Trigonal Fe5Co3Pt2 from first principles

The starting structure is that of CoFe (Pm-3m), with 2/5 of the Co replaced by Pt in one ordered arrangement.

How was it computed?
Quantum ESPRESSO relaxed the cell in PBE, with SPMS 1.0 norm-conserving PBE pseudopotentials, cutoffs of 80 Ry for the orbitals and 320 Ry for the density, and Gaussian smearing of 0.1 eV. That geometry also served for r2SCAN (VASP). A copy was also relaxed with the machine-learned potential PET-OMat-S.

Computing times, on virtual CPUs of a shared server
Method | k-points | One run
PBE (Quantum ESPRESSO) | 9×9×9 | 10 min on 16 CPUs
r2SCAN (VASP) | 9×9×9 | not given
PET-OMat-S | n/a | 1 s on 1 CPU
One run is the wall time to compute the 10-atom cell from scratch, at fixed geometry with those k-points, plus any analysis of its bands, orbitals and charges, which differs between methods.

A machine-learned potential finds that this structure, once disturbed, distorts and gains at least 33 meV per atom. The density of states is a broadened average over interpolated bands, and can be 20% or more from the value at the Fermi level itself. The spins were started parallel, and another order may lie lower.

Where are the atoms?
The crystal is trigonal (R-3m). Its primitive cell in extended XYZ format, in Å:
10
Lattice="2.0832 3.6081 0 -2.0832 3.6081 0 0 -2.4054 8.4801" pbc="T T T"
Fe 0 2.405 6.615
Fe 0 0 0
Fe 0 2.405 1.865
Fe 0 4.811 3.488
Fe 0 0 4.992
Co 0 0 2.546
Co 0 2.405 4.24
Co 0 4.811 5.934
Pt 0 4.811 0.886
Pt 0 0 7.594

What does the calculation predict?
Formation energy (eV/atom): PBE gives −0.055, PET-OMat-S gives −0.038
Spin moment per atom (μB): PBE gives 2.09, r2SCAN gives 2.23
Volume per atom (Å³): PBE gives 12.75, PET-OMat-S gives 12.68
Density of states at E_F (states/eV per atom): PBE gives 1.17, r2SCAN gives 0.88

It has no band gap in PBE, and the states at the Fermi level are mainly Fe d. The force field EAM disagrees on the volume per atom, giving 11.60 Å³.

What is known of its stability?
At 0 K, PET-OMat-S finds it unstable against strain.